Relaxed structures from a DFT study of interstitial K in ZrO2 (P21/c)

They can include metastable forms and reference structures, such as a clean host or a free molecule. Learned potentials proposed many of the starting structures, and made any amorphous part.

A periodic cell (KO48Zr24, charge +1), relaxed in r2SCAN:
73
Lattice="6.0144 -5.2253 -5.2696 6.0144 5.2253 -5.2696 3.4302 0 10.5104" pbc="T T T"
O 8.482 0.802 -7.08
Zr 10.204 -0.236 -6.76
Zr 7.306 -2.804 -6.374
Zr 7.381 2.398 -6.413
O 9.063 -1.78 -6.066
O 10.931 1.244 -5.36
O 6.244 -1.233 -5.217
O 11.392 -1.265 -5.134
O 6.28 3.978 -5.139
O 8.134 1.714 -4.517
O 7.897 -3.291 -4.313
Zr 9.868 2.711 -4.157
Zr 9.816 -2.306 -4.128
Zr 6.949 0.234 -3.819
Zr 12.106 0.193 -3.738
Zr 6.723 -5.02 -3.596
O 8.703 -0.782 -3.473
O 5.383 1.329 -2.835
O 10.515 1.316 -2.752
O 5.254 -3.88 -2.699
O 5.902 -1.384 -2.616
O 10.972 -1.361 -2.515
O 5.748 3.876 -2.487
O 2.554 0.898 -1.861
O 7.681 0.892 -1.853
O 7.635 -4.374 -1.796
Zr 4.404 -0.247 -1.769
O 12.82 0.851 -1.812
Zr 9.399 -0.203 -1.517
Zr 14.557 -0.228 -1.541
Zr 6.491 -2.836 -1.086
Zr 6.537 2.412 -1.117
O 3.159 -1.852 -0.959
O 8.215 -1.744 -0.844
O 8.193 3.541 -0.699
O 5.031 1.287 -0.218
O 10.067 1.279 -0.14
O 5.38 -1.265 0.07
O 10.546 -1.273 0.092
K 3.103 0.144 0.347
O 7.233 -3.476 0.821
O 7.282 1.74 0.815
O 12.382 1.763 0.801
Zr 8.984 -2.402 1.084
Zr 9.004 2.838 1.113
Zr 6.111 0.226 1.477
Zr 11.213 0.206 1.487
O 7.81 -0.863 1.772
O 12.946 -0.866 1.775
O 7.801 4.344 1.838
O 2.434 -1.146 2.039
O 4.412 1.299 2.413
O 9.627 -3.883 2.51
O 9.642 1.34 2.488
O 4.935 -1.359 2.696
O 10.116 -1.353 2.708
O 10.145 3.895 2.724
O 6.775 0.856 3.417
Zr 3.375 -0.271 3.744
Zr 8.548 -0.195 3.693
Zr 5.636 -2.827 4.135
Zr 5.615 2.379 4.134
O 7.378 -1.764 4.379
O 7.36 3.465 4.418
O 9.165 -3.967 5.149
O 4.041 1.269 5.13
O 9.21 1.292 5.094
O 4.558 -1.268 5.353
O 6.369 1.747 6.044
Zr 8.118 -2.416 6.282
Zr 8.095 2.824 6.314
Zr 5.183 0.236 6.767
O 6.967 -0.842 6.963

A periodic cell (KO48Zr24, charge -1), relaxed in r2SCAN:
73
Lattice="6.0144 -5.2253 -5.2696 6.0144 5.2253 -5.2696 3.4302 0 10.5104" pbc="T T T"
O 8.502 0.848 -7.1
Zr 10.261 -0.222 -6.854
Zr 7.35 -2.897 -6.411
O 9.117 -1.788 -6.185
O 11.518 -1.252 -5.271
O 10.808 1.213 -5.329
O 6.214 3.928 -5.218
O 6.322 -1.328 -5.108
O 8.261 -3.82 -4.745
O 8.016 1.846 -4.468
Zr 9.98 -2.397 -4.348
Zr 9.791 2.834 -4.135
Zr 6.916 0.295 -3.791
Zr 12.023 0.185 -3.733
O 8.856 -0.635 -3.639
K 7.644 -2.47 -3.05
O 5.32 1.36 -2.806
O 5.345 -3.849 -2.742
O 10.489 1.381 -2.729
O 10.99 -1.35 -2.575
O 5.803 3.85 -2.592
O 5.716 -1.302 -2.478
O 2.528 0.914 -1.989
O 7.655 0.839 -1.864
O 12.785 0.843 -1.818
O 7.572 -4.47 -1.743
Zr 4.195 -0.205 -1.567
Zr 9.4 -0.205 -1.574
Zr 14.53 -0.219 -1.576
Zr 6.495 2.384 -1.171
Zr 6.302 -2.837 -0.907
O 8.257 3.402 -0.873
O 3.043 -1.737 -0.843
O 8.168 -1.744 -0.825
O 4.955 1.252 -0.191
O 10.06 1.261 -0.143
O 5.328 -1.255 0.149
O 10.559 -1.288 0.052
O 12.36 1.749 0.796
O 7.218 1.756 0.793
O 7.178 -3.467 0.876
Zr 8.952 -2.372 1.064
Zr 8.95 2.82 1.066
Zr 0.87 0.109 1.483
Zr 6.033 0.237 1.521
Zr 11.176 0.206 1.477
O 12.93 -0.86 1.727
O 2.6 -0.915 1.837
O 7.761 -0.864 1.79
O 7.775 4.366 1.758
O 9.587 -3.889 2.483
O 4.407 1.346 2.487
O 9.601 1.335 2.468
O 4.953 -1.329 2.743
O 10.094 -1.344 2.7
O 10.097 3.886 2.694
O 6.788 0.855 3.417
Zr 3.337 -0.217 3.731
Zr 8.532 -0.238 3.704
Zr 5.601 -2.821 4.134
Zr 5.596 2.387 4.099
Zr 10.763 2.4 4.083
O 7.375 -1.768 4.406
O 7.34 3.461 4.37
O 9.182 -3.969 5.124
O 9.188 1.245 5.078
O 4.009 1.276 5.118
O 4.515 -1.273 5.341
O 6.354 1.733 5.994
Zr 8.06 -2.391 6.348
Zr 8.069 2.815 6.299
Zr 5.151 0.229 6.716
O 6.879 -0.876 7.001

A periodic cell (KO48Zr24, atomic moments summing to 0.8 μB), relaxed in r2SCAN:
73
Lattice="6.0144 -5.2253 -5.2696 6.0144 5.2253 -5.2696 3.4302 0 10.5104" pbc="T T T"
O 8.51 0.859 -7.099
Zr 10.253 -0.223 -6.855
Zr 7.349 -2.898 -6.418
Zr 7.334 2.406 -6.427
O 9.107 -1.779 -6.176
O 11.504 -1.253 -5.268
O 10.811 1.23 -5.331
O 6.212 3.929 -5.211
O 6.314 -1.319 -5.106
O 8.011 1.848 -4.468
Zr 9.984 -2.405 -4.353
Zr 9.781 2.835 -4.132
Zr 6.921 0.297 -3.799
Zr 12.028 0.188 -3.731
O 8.84 -0.634 -3.629
K 7.657 -2.482 -3.042
O 5.33 1.356 -2.811
O 5.341 -3.863 -2.745
O 10.489 1.383 -2.727
O 10.992 -1.354 -2.576
O 5.8 3.852 -2.594
O 5.709 -1.303 -2.476
O 2.532 0.923 -1.998
O 7.659 0.841 -1.866
O 12.784 0.843 -1.817
O 7.57 -4.474 -1.734
Zr 4.191 -0.202 -1.567
Zr 9.409 -0.193 -1.578
Zr 14.526 -0.219 -1.579
Zr 6.508 2.387 -1.175
Zr 6.308 -2.849 -0.915
O 8.259 3.402 -0.869
O 3.041 -1.731 -0.84
O 8.165 -1.723 -0.815
O 4.969 1.25 -0.197
O 10.051 1.257 -0.14
O 10.539 -1.279 0.058
O 5.326 -1.275 0.153
O 2.255 1.401 0.517
O 7.215 1.751 0.796
O 12.356 1.75 0.794
O 7.174 -3.461 0.873
Zr 8.953 -2.378 1.065
Zr 8.946 2.818 1.07
Zr 0.868 0.105 1.478
Zr 6.04 0.222 1.517
Zr 11.181 0.207 1.481
O 12.931 -0.86 1.732
O 2.592 -0.918 1.845
O 7.769 -0.867 1.787
O 7.776 4.37 1.757
O 9.593 -3.886 2.478
O 4.426 1.349 2.478
O 9.612 1.337 2.472
O 4.949 -1.329 2.74
O 10.102 -1.35 2.7
O 10.099 3.887 2.694
O 6.789 0.852 3.415
Zr 3.336 -0.218 3.731
Zr 8.534 -0.237 3.696
Zr 5.603 -2.818 4.137
Zr 5.598 2.384 4.1
O 7.377 -1.763 4.409
O 7.34 3.459 4.369
O 9.187 -3.97 5.125
O 9.186 1.244 5.08
O 4.002 1.277 5.115
O 4.512 -1.276 5.341
O 6.349 1.732 5.99
Zr 8.055 -2.392 6.349
Zr 8.062 2.81 6.298
Zr 5.152 0.222 6.714
O 6.875 -0.879 7.005

A periodic cell (KO96Zr48, charge +1), relaxed in r2SCAN:
145
Lattice="-4.2916 10.4506 -5.2504 -4.2916 -10.4506 -5.2504 -6.8758 0 10.5295" pbc="T T T"
Zr -7.874 0.214 -8.852
O -8.838 -1.331 -7.736
O -6.903 -4.322 -7.077
O -6.953 0.854 -7.052
Zr -10.403 -0.222 -6.734
Zr -8.089 2.423 -6.362
Zr -8.09 -2.825 -6.345
O -6.35 3.492 -6.101
O -6.421 -1.7 -5.95
O -4.558 -9.188 -5.354
O -4.529 -3.935 -5.378
O -9.657 1.273 -5.382
O -4.527 1.265 -5.399
O -4.523 6.508 -5.366
O -9.207 -1.268 -5.149
O -7.325 1.763 -4.453
O -7.354 -3.493 -4.422
O -7.356 6.976 -4.423
Zr -5.632 -7.599 -4.168
Zr -10.75 -2.448 -4.184
Zr -5.591 2.836 -4.166
Zr -5.63 8.051 -4.155
Zr -5.609 -2.401 -4.13
Zr -8.463 0.219 -3.79
Zr -8.53 -5.013 -3.719
Zr -3.391 -4.981 -3.74
Zr -3.379 0.216 -3.739
Zr -8.528 5.437 -3.725
Zr -3.385 5.44 -3.739
O -11.914 -0.864 -3.514
O -6.787 4.358 -3.46
O -6.795 -6.085 -3.443
O -6.77 -0.866 -3.427
O -10.06 1.316 -2.811
O -4.95 1.346 -2.753
O -5.037 -9.091 -2.711
O -10.112 -3.895 -2.726
O -4.954 -3.887 -2.732
O -4.945 6.58 -2.746
O -9.549 -1.389 -2.574
O -4.46 -6.567 -2.535
O -4.458 -1.347 -2.51
O -9.625 3.865 -2.521
O -4.464 3.884 -2.522
O -7.777 -4.368 -1.789
O -2.634 -4.347 -1.803
O -12.897 0.901 -1.831
O -7.769 0.866 -1.831
O -2.627 0.871 -1.815
O -7.788 6.079 -1.805
Zr -11.04 -0.251 -1.745
Zr -6.037 -5.446 -1.527
Zr -6.041 -0.22 -1.518
Zr -6.038 5.011 -1.537
Zr -8.948 -2.856 -1.081
Zr -3.809 -2.826 -1.098
Zr -8.917 2.407 -1.124
Zr -3.813 2.391 -1.111
Zr -8.982 7.607 -1.103
O -12.307 -1.849 -0.921
O -7.227 -6.976 -0.827
O -7.232 -1.746 -0.811
O -2.064 -1.747 -0.821
O -7.2 3.494 -0.816
O -2.087 3.491 -0.826
O -7.236 8.665 -0.838
O -10.42 1.296 -0.202
O -10.525 -3.991 -0.088
O -5.383 -3.96 -0.108
O -5.381 1.27 -0.118
O -10.548 6.498 -0.106
O -5.378 6.496 -0.12
O -10.063 -6.514 0.128
O -4.893 -6.493 0.1
O -10.075 -1.266 0.093
O -4.904 -1.27 0.117
O -10.055 3.974 0.121
O -4.884 3.968 0.109
K -12.341 0.152 0.384
O -8.203 -8.715 0.811
O -8.212 -3.49 0.835
O -8.167 1.747 0.817
O -3.071 1.759 0.824
O -8.212 6.962 0.821
O -13.558 1.954 0.977
Zr -6.471 -7.627 1.075
Zr -11.616 -2.523 1.131
Zr -6.469 -2.405 1.105
Zr -6.452 2.839 1.105
Zr -11.653 2.946 1.146
Zr -9.373 -5.041 1.538
Zr -9.335 0.229 1.496
Zr -4.246 0.222 1.52
Zr -9.383 5.446 1.528
O -7.653 -6.112 1.815
O -7.651 -0.877 1.81
O -2.51 -0.848 1.793
O -7.653 4.35 1.807
O -12.776 4.465 1.81
O -13.022 -1.165 2.058
O -11.03 1.307 2.424
O -10.956 -3.914 2.53
O -5.821 -3.896 2.517
O -5.828 1.345 2.521
O -10.956 6.585 2.527
O -10.521 -1.358 2.72
O -5.341 -1.353 2.742
O -5.329 3.878 2.746
O -10.489 -6.57 2.757
O -10.496 3.873 2.753
O -10.473 9.122 2.757
O -8.668 0.859 3.434
O -8.658 6.047 3.447
O -8.64 -4.368 3.464
O -3.531 0.85 3.461
Zr -12.072 -5.437 3.747
Zr -6.901 -5.447 3.734
Zr -6.903 -0.218 3.735
Zr -6.919 4.987 3.731
Zr -12.088 -0.279 3.765
Zr -12.056 5.045 3.761
Zr -9.836 2.377 4.149
Zr -9.795 7.614 4.141
Zr -9.859 -8.017 4.176
Zr -9.811 -2.826 4.163
Zr -4.685 2.396 4.158
O -8.091 -1.736 4.438
O -8.099 3.461 4.439
O -8.097 -6.975 4.461
O -6.258 1.262 5.157
O -10.941 -6.453 5.363
O -10.917 -1.272 5.375
O -5.761 -1.267 5.373
O -10.907 3.963 5.376
O -10.888 9.201 5.406
O -9.038 6.895 6.03
O -9.086 -3.452 6.088
O -9.084 1.737 6.073
Zr -7.336 -2.386 6.367
Zr -7.358 2.826 6.367
Zr -5.115 0.235 6.784
O -8.515 -0.862 7.073
O -8.53 4.344 7.085
O -6.681 1.351 7.791
Zr -7.77 -0.218 9

A periodic cell (KO96Zr48, atomic moments summing to 0.8 μB), relaxed in r2SCAN:
145
Lattice="-4.2916 10.4506 -5.2504 -4.2916 -10.4506 -5.2504 -6.8758 0 10.5295" pbc="T T T"
Zr -7.695 0.098 -8.989
K -6.927 2.754 -8.246
O -9.24 1.358 -7.949
O -8.8 -1.386 -7.76
O -6.928 -4.379 -7.042
O -7.009 0.752 -6.94
Zr -10.361 -0.237 -6.771
Zr -8.11 -2.852 -6.333
Zr -8.274 2.376 -6.125
O -6.371 -1.795 -6.045
O -6.422 3.51 -6.02
O -4.534 -3.967 -5.353
O -4.555 1.284 -5.354
O -4.542 6.497 -5.356
O -4.534 -9.192 -5.337
O -9.779 1.221 -5.281
O -9.205 -1.286 -5.124
O -7.374 -3.491 -4.408
O -7.378 6.964 -4.41
O -7.403 1.746 -4.341
Zr -5.67 -7.61 -4.106
Zr -10.791 -2.401 -4.135
Zr -5.643 -2.392 -4.129
Zr -5.628 2.847 -4.139
Zr -5.652 8.028 -4.14
Zr -8.571 -5.001 -3.705
Zr -3.37 -4.905 -3.732
Zr -8.57 0.173 -3.674
Zr -3.402 0.233 -3.719
Zr -8.558 5.443 -3.682
Zr -3.383 5.436 -3.721
O -6.854 -6.093 -3.42
O -11.968 -0.882 -3.439
O -6.818 -0.878 -3.422
O -6.826 4.354 -3.416
O -10.141 -3.871 -2.713
O -4.984 -3.855 -2.715
O -10.114 1.346 -2.71
O -4.978 1.349 -2.722
O -4.965 6.548 -2.732
O -9.652 -1.343 -2.481
O -4.482 -1.335 -2.494
O -9.653 3.885 -2.49
O -4.482 3.875 -2.507
O -4.583 -6.525 -2.422
O -12.893 0.914 -1.921
O -2.647 -4.353 -1.799
O -7.826 -4.347 -1.783
O -7.795 0.831 -1.769
O -2.649 0.879 -1.791
O -7.802 6.09 -1.776
Zr -6.098 -5.429 -1.487
Zr -11.231 -0.213 -1.507
Zr -6.055 -0.225 -1.5
Zr -6.055 5.008 -1.511
Zr -8.991 -2.827 -1.066
Zr -3.841 -2.83 -1.081
Zr -8.936 2.394 -1.113
Zr -3.83 2.398 -1.086
Zr -8.993 7.617 -1.073
O -7.257 -6.971 -0.782
O -7.244 -1.757 -0.797
O -12.415 -1.714 -0.778
O -2.102 -1.748 -0.815
O -7.202 3.459 -0.819
O -2.069 3.475 -0.788
O -7.25 8.698 -0.815
O -10.562 -3.957 -0.082
O -5.412 -3.962 -0.078
O -10.484 1.259 -0.125
O -5.393 1.263 -0.097
O -10.575 6.509 -0.066
O -5.408 6.488 -0.098
O -10.078 -6.493 0.147
O -10.083 -1.266 0.148
O -4.92 -1.276 0.131
O -9.964 3.994 0.077
O -4.906 3.96 0.127
O -4.97 -6.502 0.193
O -13.195 1.385 0.591
O -8.256 -8.699 0.818
O -13.375 -3.5 0.84
O -3.083 1.742 0.839
O -8.233 6.975 0.84
O -8.243 -3.478 0.861
O -8.223 1.765 0.851
Zr -11.462 2.825 0.997
Zr -11.642 -2.402 1.139
Zr -6.503 -2.394 1.126
Zr -6.493 2.837 1.122
Zr -6.556 -7.618 1.175
Zr -4.264 0.213 1.541
Zr -9.434 -5.006 1.564
Zr -9.409 0.224 1.554
Zr -9.413 5.456 1.56
O -12.631 4.613 1.707
O -7.698 -6.074 1.844
O -7.675 -0.857 1.819
O -2.523 -0.871 1.81
O -7.668 4.371 1.821
O -12.865 -0.964 1.908
O -10.998 -3.882 2.55
O -5.842 -3.877 2.547
O -11.026 1.347 2.539
O -5.831 1.347 2.528
O -10.961 6.619 2.567
O -10.498 -6.576 2.789
O -10.501 -1.336 2.769
O -5.352 -1.345 2.756
O -10.47 3.883 2.76
O -5.358 3.884 2.763
O -10.495 9.133 2.772
O -8.68 -4.354 3.502
O -8.668 0.872 3.468
O -3.506 0.867 3.457
O -8.65 6.103 3.472
Zr -6.929 -0.213 3.742
Zr -12.054 5.046 3.747
Zr -12.061 -5.464 3.781
Zr -6.931 -5.425 3.764
Zr -12.109 -0.224 3.786
Zr -6.929 5.006 3.755
Zr -9.814 -8.127 4.168
Zr -9.848 -2.799 4.168
Zr -9.85 2.397 4.17
Zr -4.693 2.396 4.162
Zr -9.833 7.626 4.179
O -8.067 -7 4.429
O -8.103 -1.734 4.449
O -8.108 3.482 4.46
O -6.279 1.27 5.153
O -10.949 -1.252 5.404
O -5.784 -1.271 5.377
O -10.929 3.961 5.39
O -10.953 9.148 5.386
O -10.862 -6.537 5.487
O -9.136 -3.358 6.12
O -9.097 1.752 6.1
Zr -7.35 -2.369 6.39
Zr -7.358 2.831 6.385
Zr -5.127 0.216 6.771
O -8.529 -0.832 7.087
O -8.529 4.348 7.104
O -6.694 1.342 7.797
Zr -7.799 -0.211 9.012

A periodic cell (KO48Zr24, charge +1), relaxed in HSE06:
73
Lattice="6.0144 -5.2253 -5.2696 6.0144 5.2253 -5.2696 3.4302 0 10.5104" pbc="T T T"
O 8.491 0.809 -7.093
Zr 10.202 -0.237 -6.766
Zr 7.31 -2.799 -6.372
Zr 7.384 2.394 -6.414
O 9.058 -1.768 -6.052
O 10.941 1.245 -5.366
O 6.234 -1.231 -5.211
O 11.38 -1.263 -5.125
O 6.269 3.979 -5.13
O 8.142 1.703 -4.532
O 7.904 -3.295 -4.325
Zr 9.866 2.704 -4.159
Zr 9.813 -2.294 -4.126
Zr 6.955 0.236 -3.817
Zr 12.109 0.195 -3.734
Zr 6.721 -5.02 -3.589
O 8.697 -0.788 -3.46
O 5.391 1.323 -2.843
O 10.525 1.317 -2.759
O 5.267 -3.881 -2.708
O 5.889 -1.382 -2.608
O 10.962 -1.361 -2.506
O 5.741 3.877 -2.482
O 2.563 0.905 -1.866
O 7.689 0.904 -1.865
O 7.64 -4.367 -1.81
Zr 4.406 -0.248 -1.781
O 12.827 0.861 -1.825
Zr 9.395 -0.203 -1.518
Zr 14.552 -0.228 -1.543
Zr 6.498 -2.839 -1.081
Zr 6.539 2.409 -1.112
O 3.15 -1.846 -0.947
O 8.208 -1.734 -0.832
O 8.186 3.548 -0.688
O 5.04 1.286 -0.228
O 10.077 1.277 -0.147
O 5.372 -1.267 0.074
O 10.534 -1.273 0.099
K 3.111 0.142 0.353
O 7.243 -3.486 0.808
O 7.287 1.728 0.802
O 12.39 1.753 0.788
Zr 8.98 -2.399 1.082
Zr 8.997 2.836 1.109
Zr 6.115 0.227 1.479
Zr 11.217 0.207 1.489
O 7.8 -0.872 1.786
O 12.938 -0.877 1.787
O 7.792 4.335 1.852
O 2.432 -1.148 2.044
O 4.423 1.303 2.407
O 9.639 -3.883 2.504
O 9.651 1.338 2.481
O 4.923 -1.36 2.702
O 10.105 -1.352 2.714
O 10.133 3.894 2.73
O 6.782 0.867 3.403
Zr 3.369 -0.277 3.743
Zr 8.544 -0.197 3.692
Zr 5.638 -2.829 4.14
Zr 5.621 2.38 4.14
O 7.368 -1.755 4.39
O 7.354 3.474 4.433
O 9.176 -3.965 5.144
O 4.052 1.267 5.123
O 9.22 1.292 5.086
O 4.546 -1.268 5.36
O 6.376 1.736 6.032
Zr 8.113 -2.415 6.274
Zr 8.09 2.823 6.311
Zr 5.187 0.237 6.771
O 6.963 -0.851 6.976

A periodic cell (KO48Zr24, net moment 1 μB), relaxed in HSE06:
73
Lattice="6.0144 -5.2253 -5.2696 6.0144 5.2253 -5.2696 3.4302 0 10.5104" pbc="T T T"
O 8.523 0.877 -7.118
Zr 10.245 -0.234 -6.852
Zr 7.354 -2.908 -6.408
O 9.099 -1.774 -6.166
O 11.516 -1.231 -5.289
O 10.831 1.25 -5.344
O 6.202 3.927 -5.206
O 6.299 -1.315 -5.088
O 8.024 1.84 -4.49
Zr 9.999 -2.407 -4.355
Zr 9.782 2.841 -4.135
Zr 6.931 0.314 -3.801
Zr 12.026 0.181 -3.729
O 8.819 -0.617 -3.589
K 7.657 -2.477 -3.047
O 5.349 -3.872 -2.756
O 5.343 1.354 -2.825
O 10.502 1.386 -2.734
O 10.985 -1.339 -2.551
O 5.788 3.853 -2.597
O 5.701 -1.317 -2.463
O 2.541 0.931 -2.004
O 7.662 0.868 -1.875
O 7.581 -4.469 -1.75
O 12.797 0.864 -1.839
Zr 4.19 -0.21 -1.572
Zr 9.401 -0.181 -1.581
Zr 14.516 -0.218 -1.584
Zr 6.501 2.388 -1.162
Zr 6.318 -2.857 -0.918
O 3.031 -1.713 -0.824
O 8.155 -1.717 -0.81
O 8.247 3.418 -0.85
O 4.978 1.227 -0.208
O 10.066 1.262 -0.15
O 10.516 -1.277 0.07
O 5.332 -1.298 0.161
O 2.223 1.384 0.525
O 7.181 -3.479 0.846
O 7.231 1.732 0.782
O 12.368 1.735 0.773
Zr 8.952 -2.377 1.064
Zr 8.942 2.82 1.065
Zr 0.863 0.091 1.476
Zr 6.043 0.226 1.523
Zr 11.188 0.208 1.482
O 12.918 -0.879 1.749
O 7.762 -0.883 1.801
O 7.764 4.356 1.775
O 2.58 -0.937 1.859
O 9.608 -3.886 2.473
O 4.446 1.338 2.484
O 9.63 1.337 2.459
O 4.937 -1.327 2.746
O 10.089 -1.349 2.709
O 10.083 3.886 2.705
O 6.807 0.872 3.396
Zr 3.335 -0.222 3.732
Zr 8.532 -0.236 3.691
Zr 5.608 -2.817 4.136
Zr 5.599 2.384 4.1
Zr 10.769 2.405 4.079
O 7.364 -1.739 4.427
O 7.328 3.476 4.386
O 9.189 -3.973 5.117
O 9.202 1.247 5.067
O 4.013 1.277 5.113
O 4.504 -1.276 5.349
O 6.358 1.717 5.973
Zr 8.049 -2.39 6.345
Zr 8.055 2.81 6.293
Zr 5.156 0.223 6.719
O 6.862 -0.9 7.024

A periodic cell (KO48Zr24, net moment 1 μB), relaxed in HSE06:
73
Lattice="6.0144 -5.2253 -5.2696 6.0144 5.2253 -5.2696 3.4302 0 10.5104" pbc="T T T"
O 8.487 0.797 -7.096
Zr 10.236 -0.224 -6.784
Zr 7.331 -2.794 -6.368
Zr 7.384 2.383 -6.412
O 9.075 -1.753 -6.074
O 10.95 1.235 -5.351
O 6.235 -1.228 -5.21
O 6.28 3.949 -5.162
O 11.394 -1.261 -5.126
O 8.141 1.681 -4.541
O 7.917 -3.231 -4.354
Zr 9.805 -2.302 -4.147
Zr 9.86 2.704 -4.148
Zr 6.953 0.227 -3.811
Zr 12.108 0.193 -3.73
Zr 6.73 -5.028 -3.59
O 8.713 -0.77 -3.46
O 8.492 3.989 -3.197
O 5.393 1.319 -2.837
O 5.224 -3.839 -2.662
O 10.535 1.313 -2.741
O 5.907 -1.367 -2.599
O 10.968 -1.367 -2.505
O 5.744 3.839 -2.47
O 2.567 0.897 -1.868
O 7.693 0.898 -1.853
O 7.632 -4.391 -1.785
Zr 4.401 -0.243 -1.757
O 12.837 0.858 -1.82
Zr 9.4 -0.209 -1.518
Zr 14.566 -0.23 -1.533
Zr 6.489 -2.848 -1.092
Zr 6.529 2.402 -1.106
O 3.145 -1.859 -0.936
O 8.217 -1.746 -0.835
O 8.179 3.543 -0.67
O 5.015 1.296 -0.212
O 10.08 1.273 -0.139
O 5.369 -1.262 0.079
O 10.539 -1.278 0.1
K 3.054 0.128 0.37
O 7.245 -3.485 0.818
O 7.281 1.718 0.815
O 12.398 1.75 0.792
Zr 8.981 -2.404 1.082
Zr 8.994 2.833 1.114
Zr 6.097 0.219 1.488
Zr 11.222 0.205 1.495
O 7.798 -0.875 1.787
O 12.941 -0.871 1.776
O 7.795 4.331 1.859
O 4.419 1.297 2.415
O 9.647 -3.891 2.494
O 9.646 1.336 2.483
O 4.966 -1.36 2.719
O 10.103 -1.352 2.712
O 10.139 3.889 2.723
O 6.785 0.865 3.409
Zr 3.369 -0.296 3.732
Zr 8.546 -0.204 3.697
Zr 5.649 -2.834 4.146
Zr 5.618 2.376 4.14
O 7.373 -1.757 4.397
O 7.351 3.474 4.432
O 9.183 -3.96 5.124
O 4.058 1.26 5.124
O 9.212 1.284 5.09
O 4.544 -1.273 5.36
O 6.383 1.735 6.035
Zr 8.14 -2.428 6.293
Zr 8.108 2.835 6.312
Zr 5.199 0.233 6.77
O 6.969 -0.864 6.982

A periodic cell (KO48Zr24, charge -1), relaxed in HSE06:
73
Lattice="6.0144 -5.2253 -5.2696 6.0144 5.2253 -5.2696 3.4302 0 10.5104" pbc="T T T"
O 8.532 0.905 -7.131
Zr 10.261 -0.212 -6.858
Zr 7.361 -2.919 -6.403
O 9.119 -1.758 -6.141
O 11.706 -1.126 -5.39
O 10.761 1.312 -5.356
O 6.188 3.935 -5.214
O 6.298 -1.317 -5.081
O 8.215 -3.82 -4.761
O 8.001 1.869 -4.49
Zr 10.133 -2.337 -4.442
Zr 9.782 2.844 -4.145
Zr 6.942 0.32 -3.77
Zr 11.977 0.173 -3.75
O 8.781 -0.573 -3.577
K 7.755 -2.487 -3.023
O 5.363 -3.885 -2.767
O 5.317 1.355 -2.809
O 10.482 1.392 -2.73
O 10.993 -1.351 -2.555
O 5.768 3.861 -2.637
O 5.717 -1.341 -2.466
O 2.567 0.951 -2.017
O 7.657 0.876 -1.855
O 12.807 0.897 -1.857
O 7.592 -4.476 -1.77
Zr 4.211 -0.226 -1.565
Zr 9.373 -0.17 -1.587
Zr 14.493 -0.224 -1.596
Zr 6.43 2.4 -1.112
Zr 6.321 -2.908 -0.922
O 8.282 3.387 -0.852
O 3.009 -1.684 -0.811
O 8.155 -1.707 -0.79
O 4.918 1.147 -0.146
O 10.066 1.252 -0.142
O 10.508 -1.287 0.082
O 5.353 -1.327 0.153
O 7.185 -3.494 0.826
O 7.186 1.745 0.807
O 12.387 1.704 0.76
Zr 8.943 -2.38 1.062
Zr 8.927 2.826 1.062
Zr 0.863 0.091 1.459
Zr 6.029 0.198 1.525
Zr 11.179 0.204 1.484
O 7.758 -0.904 1.821
O 12.879 -0.912 1.774
O 7.742 4.319 1.801
O 2.577 -0.922 1.855
O 9.618 -3.891 2.466
O 9.624 1.334 2.461
O 4.481 1.353 2.473
O 4.935 -1.331 2.746
O 10.09 -1.348 2.726
O 10.077 3.887 2.705
O 6.819 0.875 3.394
Zr 3.328 -0.246 3.734
Zr 8.532 -0.238 3.703
Zr 5.606 -2.832 4.143
Zr 5.586 2.368 4.091
Zr 10.762 2.407 4.084
O 7.353 -1.723 4.448
O 7.302 3.495 4.409
O 9.176 -3.97 5.103
O 4.007 1.265 5.106
O 9.197 1.25 5.068
O 4.518 -1.281 5.361
O 6.366 1.685 5.955
Zr 8.063 -2.389 6.343
Zr 8.048 2.811 6.298
Zr 5.163 0.219 6.723
O 6.854 -0.931 7.044

A periodic cell (KO48Zr24, charge +1), relaxed in DD-RSH-CAM:
73
Lattice="6.0144 -5.2253 -5.2696 6.0144 5.2253 -5.2696 3.4302 0 10.5104" pbc="T T T"
O 8.512 0.84 -7.126
Zr 10.197 -0.237 -6.766
Zr 7.318 -2.802 -6.364
Zr 7.393 2.394 -6.417
O 9.04 -1.729 -6.027
O 10.957 1.25 -5.376
O 6.215 -1.232 -5.203
O 11.36 -1.263 -5.109
O 6.242 3.979 -5.115
O 8.16 1.671 -4.554
O 7.905 -3.296 -4.346
Zr 9.862 2.705 -4.165
Zr 9.801 -2.289 -4.119
Zr 6.957 0.237 -3.819
Zr 12.116 0.197 -3.738
Zr 6.728 -5.015 -3.601
O 8.674 -0.813 -3.426
O 5.395 1.311 -2.857
O 10.538 1.313 -2.777
O 5.283 -3.892 -2.723
O 5.871 -1.379 -2.597
O 10.94 -1.356 -2.492
O 5.737 3.885 -2.473
O 2.568 0.915 -1.868
O 7.707 0.936 -1.896
O 12.848 0.891 -1.859
O 7.653 -4.348 -1.839
Zr 4.4 -0.255 -1.775
Zr 9.387 -0.203 -1.514
Zr 14.547 -0.231 -1.539
Zr 6.505 -2.842 -1.082
Zr 6.545 2.405 -1.116
O 3.136 -1.835 -0.921
O 8.189 -1.705 -0.8
O 8.168 3.574 -0.67
O 5.062 1.28 -0.246
O 10.095 1.279 -0.162
O 5.369 -1.277 0.089
O 10.516 -1.274 0.115
K 3.142 0.153 0.369
O 7.267 -3.52 0.776
O 7.315 1.694 0.765
O 12.41 1.721 0.755
Zr 8.974 -2.396 1.085
Zr 8.991 2.839 1.111
Zr 6.121 0.23 1.476
Zr 11.224 0.208 1.49
O 7.779 -0.902 1.818
O 12.917 -0.913 1.819
O 7.769 4.301 1.883
O 2.439 -1.146 2.042
O 4.445 1.306 2.391
O 9.656 -3.883 2.492
O 9.668 1.335 2.467
O 4.906 -1.364 2.718
O 10.088 -1.351 2.732
O 10.112 3.894 2.742
O 6.804 0.902 3.372
Zr 3.365 -0.279 3.741
Zr 8.538 -0.198 3.694
Zr 5.643 -2.832 4.136
Zr 5.622 2.375 4.138
O 7.345 -1.723 4.422
O 7.329 3.504 4.466
O 9.18 -3.956 5.129
O 4.069 1.268 5.111
O 9.239 1.296 5.073
O 4.525 -1.271 5.373
O 6.394 1.704 6.008
Zr 8.108 -2.413 6.272
Zr 8.084 2.825 6.312
Zr 5.188 0.238 6.777
O 6.945 -0.88 7.008
